Crystal record: BSiGeAs (P-4)

BSiGeAs was modelled from BSi2As (I-42d) by making a 2 + 2 superlattice of Si and Ge (001) planes (on the ordered crystal's own axes).

We optimised the atoms and lattice with plane-wave HSE06 in VASP, keeping the symmetry. We then ran MS2 (VASP) on the result. For comparison we relaxed it with r2SCAN (VASP) and the machine-learned potential PET-MAD-S 1.6.

Computing times, on virtual CPUs of a shared Intel Xeon server
Method | k-points | One run
HSE06 (VASP) | 3×3×2 | 5.5 min on 16 CPUs
r2SCAN (VASP) | 6×6×3 | 4.3 min on 2 CPUs
MS2 (VASP) | 6×6×3 | 5.4 min on 1 CPU
PET-MAD-S 1.6 | n/a | under 1 s on 1 CPU
One run is the wall time to compute the 16-atom cell from scratch, at fixed geometry with those k-points, plus any analysis of its bands, orbitals and charges, which differs between methods. Semilocal runs correct the energies, forces and stresses of HSE06 (VASP) for a coarse k-mesh, and a single run's time leaves them out.

The HSE06 k-mesh is coarse, which can put its gap about 0.05 eV off.

The crystal is tetragonal (P-4). Its primitive cell in fractional coordinates:
a, b, c = 5.157, 5.157, 10.19 Å; α, β, γ = 90°, 90°, 90°
B 0 0.5 0.2411
B 0.5 0 0.7589
B 0 0 0
B 0.5 0.5 0.5
Ge 0.7513 0.6869 0.3716
Ge 0.6869 0.2487 0.6284
Ge 0.2487 0.3131 0.3716
Ge 0.3131 0.7513 0.6284
Si 0.2486 0.19 0.8784
Si 0.19 0.7514 0.1216
Si 0.7514 0.81 0.8784
Si 0.81 0.2486 0.1216
As 0.5 0 0.2441
As 0 0.5 0.7559
As 0.5 0.5 0
As 0 0 0.5

At 0 K, PET-MAD-S 1.6 finds no imaginary vibration in a supercell of 64 atoms.

Method | Band gap (eV) | Formation energy (eV/atom) | Volume per atom (Å³) | Bulk modulus (GPa)
HSE06 | 0.59 | −0.030 | 16.94 | n/a
r2SCAN | 0.21 | −0.026 | 17.02 | n/a
PET-MAD-S 1.6 | n/a | −0.013 | 17.03 | 99
MS2 | 0.32 | n/a | n/a | n/a

In HSE06 the valence edge is mainly B p and As p.